Relaxed structures: TiO2

In TiO2, every Ti atom was replaced by Nb or Ta. Each began in the structure of TiO2, and the atoms and the lattice relaxed within its symmetry.

TaO2 (P42/mnm), unstable to distortion according to a learned potential, relaxed in PBEsol (SIESTA):
{"group": "P4_2/mnm", "cell": {"a": 4.943, "c": 2.85}, "sites": [["O", "4g", 0.2133, 0.7867, 0], ["Ta", "2b", 0, 0, 0.5]]}

NbO2 (P42/mnm), held on the lattice of TiO2, relaxed in PBE (VASP):
{"group": "P4_2/mnm", "cell": {"a": 4.647, "c": 2.968}, "sites": [["Nb", "2b", 0, 0, 0.5], ["O", "4g", 0.2049, 0.7951, 0]]}
